Relaxed structures: TaV7

Hydrostatic pressure was applied to TaV7. The atoms and the lattice relaxed at each pressure.

TaV7 (I4/mmm), relaxed in HISS:
{"group": "I4/mmm", "cell": {"a": 4.252, "c": 12.099}, "sites": [["Ta", "2a", 0, 0, 0], ["V", "2b", 0, 0, 0.5], ["V", "4e", 0, 0, 0.2466], ["V", "8g", 0, 0.5, 0.1347]]}

TaV7 (I4/mmm), at 4 GPa, relaxed in r2SCAN:
{"group": "I4/mmm", "cell": {"a": 4.248, "c": 12.074}, "sites": [["Ta", "2a", 0, 0, 0], ["V", "2b", 0, 0, 0.5], ["V", "4e", 0, 0, 0.2519], ["V", "8g", 0, 0.5, 0.1301]]}

TaV7 (I4/mmm), at 4 GPa, relaxed in PBEsol:
{"group": "I4/mmm", "cell": {"a": 4.218, "c": 11.965}, "sites": [["Ta", "2a", 0, 0, 0], ["V", "2b", 0, 0, 0.5], ["V", "4e", 0, 0, 0.2524], ["V", "8g", 0, 0.5, 0.1297]]}

TaV7 (I4/mmm), at 4 GPa, relaxed in HSE06:
{"group": "I4/mmm", "cell": {"a": 4.243, "c": 11.962}, "sites": [["Ta", "2a", 0, 0, 0], ["V", "2b", 0, 0, 0.5], ["V", "4e", 0, 0, 0.2518], ["V", "8g", 0, 0.5, 0.1311]]}

TaV7 (I4/mmm), at 4 GPa, relaxed in HISS:
{"group": "I4/mmm", "cell": {"a": 4.227, "c": 12.013}, "sites": [["Ta", "2a", 0, 0, 0], ["V", "2b", 0, 0, 0.5], ["V", "4e", 0, 0, 0.2476], ["V", "8g", 0, 0.5, 0.1343]]}

TaV7 (I4/mmm), at 8 GPa, relaxed in r2SCAN:
{"group": "I4/mmm", "cell": {"a": 4.222, "c": 11.995}, "sites": [["Ta", "2a", 0, 0, 0], ["V", "2b", 0, 0, 0.5], ["V", "4e", 0, 0, 0.2522], ["V", "8g", 0, 0.5, 0.13]]}

TaV7 (I4/mmm), at 8 GPa, relaxed in PBEsol:
{"group": "I4/mmm", "cell": {"a": 4.193, "c": 11.891}, "sites": [["Ta", "2a", 0, 0, 0], ["V", "2b", 0, 0, 0.5], ["V", "4e", 0, 0, 0.2526], ["V", "8g", 0, 0.5, 0.1296]]}

TaV7 (I4/mmm), at 8 GPa, relaxed in HSE06:
{"group": "I4/mmm", "cell": {"a": 4.219, "c": 11.883}, "sites": [["Ta", "2a", 0, 0, 0], ["V", "2b", 0, 0, 0.5], ["V", "4e", 0, 0, 0.2522], ["V", "8g", 0, 0.5, 0.1309]]}

TaV7 (I4/mmm), at 8 GPa, relaxed in HISS:
{"group": "I4/mmm", "cell": {"a": 4.206, "c": 11.915}, "sites": [["Ta", "2a", 0, 0, 0], ["V", "2b", 0, 0, 0.5], ["V", "4e", 0, 0, 0.249], ["V", "8g", 0, 0.5, 0.1337]]}

TaV7 (I4/mmm), at 12 GPa, relaxed in r2SCAN:
{"group": "I4/mmm", "cell": {"a": 4.198, "c": 11.92}, "sites": [["Ta", "2a", 0, 0, 0], ["V", "2b", 0, 0, 0.5], ["V", "4e", 0, 0, 0.2524], ["V", "8g", 0, 0.5, 0.1299]]}

TaV7 (I4/mmm), at 12 GPa, relaxed in PBEsol:
{"group": "I4/mmm", "cell": {"a": 4.169, "c": 11.823}, "sites": [["Ta", "2a", 0, 0, 0], ["V", "2b", 0, 0, 0.5], ["V", "4e", 0, 0, 0.2528], ["V", "8g", 0, 0.5, 0.1296]]}

TaV7 (I4/mmm), at 12 GPa, relaxed in HSE06:
{"group": "I4/mmm", "cell": {"a": 4.195, "c": 11.817}, "sites": [["Ta", "2a", 0, 0, 0], ["V", "2b", 0, 0, 0.5], ["V", "4e", 0, 0, 0.2525], ["V", "8g", 0, 0.5, 0.1307]]}

TaV7 (I4/mmm), at 12 GPa, relaxed in HISS:
{"group": "I4/mmm", "cell": {"a": 4.189, "c": 11.799}, "sites": [["Ta", "2a", 0, 0, 0], ["V", "2b", 0, 0, 0.5], ["V", "4e", 0, 0, 0.2508], ["V", "8g", 0, 0.5, 0.1327]]}
